Crystal record: V4TaIr5 (P4/mmm)

This crystal was derived from V4CrIr5 (P4/mmm) by replacing Cr by Ta.

Structure relaxed by r2SCAN in the program VASP. Relaxed separately: PBEsol (VASP) and the machine-learned potential MACE-MPA-0.

Computing times, on virtual CPUs of a shared Intel Xeon server
Method | k-points | One run
r2SCAN (VASP) | 12×12×2 | not given
r2SCAN (GPAW) | 12×12×2 | 4.2 min on 8 CPUs
PBEsol (VASP) | 12×12×2 | not given
TM (VASP) | 12×12×2 | not given
MACE-MPA-0 | n/a | under 1 s on 1 CPU
One run is the wall time to compute the 10-atom cell from scratch, at fixed geometry with those k-points, plus any analysis of its bands, orbitals and charges, which differs between methods.

The density of states is a broadened average over interpolated bands, and can be 20% or more from the value at the Fermi level itself.

data_V4TaIr5
_symmetry_space_group_name_H-M 'P4/mmm'
_symmetry_Int_Tables_number 123
_cell_length_a 2.774
_cell_length_b 2.774
_cell_length_c 18.37
_cell_angle_alpha 90
_cell_angle_beta 90
_cell_angle_gamma 90
loop_
_atom_site_label
_atom_site_fract_x
_atom_site_fract_y
_atom_site_fract_z
V1 0 0 0.2055
V2 0 0 0.4018
Ta1 0 0 0
Ir1 0.5 0.5 0.5
Ir2 0.5 0.5 0.1102
Ir3 0.5 0.5 0.3036

Property | Method and value
Formation energy (eV/atom) | r2SCAN gives −0.576, PBEsol gives −0.516, MACE-MPA-0 gives −0.506
Volume per atom (Å³) | r2SCAN gives 14.13, PBEsol gives 13.89, MACE-MPA-0 gives 14.29
Bulk modulus (GPa) | MACE-MPA-0 gives 264
Density of states at E_F (states/eV per atom) | r2SCAN gives 1.01, PBEsol gives 1.04

It has no band gap in r2SCAN, and the states at the Fermi level are mainly V d and Ir d.

At 0 K, MACE-MPA-0 finds no imaginary vibration in a supercell of 40 atoms.